Rb2AgAlI6 (Fm-3m)

Rb2AgAlI6 was built from Rb2AgGaCl6 (Fm-3m) by replacing Ga by Al, then replacing Cl by I.

We optimised the atoms and lattice with plane-wave r2SCAN in our DFT code, keeping the symmetry. We then ran the hybrid HSE06 (our DFT code) on the result. For comparison we relaxed it with PBEsol (our DFT code).

Computing times, on virtual CPUs of a shared AMD EPYC server
Method | k-points | One run
r2SCAN (our DFT code) | 5×5×5 | 50 s on 1 CPU
PBEsol (our DFT code) | 5×5×5 | 24 s on 1 CPU
rSCAN (GPAW) | 5×5×5 | not given
mTASK (VASP) | 5×5×5 | not given
HSE06 (our DFT code) | 3×3×3 | 34 s on 2 CPUs
HISS (our DFT code) | 3×3×3 | 46 s on 2 CPUs
One run is the wall time to compute the 10-atom cell from scratch, at fixed geometry with those k-points, plus any analysis of its bands, orbitals and charges, which differs between methods.

A machine-learned potential finds that this structure, once disturbed, distorts and gains at least 70 meV per atom. Spin-orbit coupling is left out of the properties listed below, though the crystal holds I. The formation energy's elemental references include the I2 molecule.

The crystal is cubic (Fm-3m). Its primitive cell in extended XYZ format, in Å:
10
Lattice="0 5.7925 5.7925 5.7925 0 5.7925 5.7925 5.7925 0" pbc="T T T"
I 3.011 5.792 5.792
I 8.574 5.792 5.792
I 5.792 3.011 5.792
I 5.792 8.574 5.792
I 5.792 5.792 3.011
I 5.792 5.792 8.574
Al 5.792 5.792 5.792
Rb 2.896 2.896 2.896
Rb 8.689 8.689 8.689
Ag 0 0 0

Property | Method and value
Band gap (eV) | r2SCAN gives 0.41, HSE06 gives 0.80, PBEsol gives 0.00
Formation energy (eV/atom) | r2SCAN gives −1.143, PBEsol gives −1.036
Volume per atom (Å³) | r2SCAN gives 38.87, PBEsol gives 37.06
Bulk modulus (GPa) | PBEsol gives 24
Harmonic-mean electron mass (m_e) | r2SCAN gives 0.156

In r2SCAN the valence edge is mainly I p; the conduction edge is mainly Ag s and Al s. mTASK in the program VASP disagrees on the band gap, giving 1.43 eV. The hybrid HISS in our DFT code disagrees on the band gap, giving 1.19 eV.

At 0 K, PBEsol finds it unstable, with imaginary vibration at the zone centre (down to 34i cm⁻¹).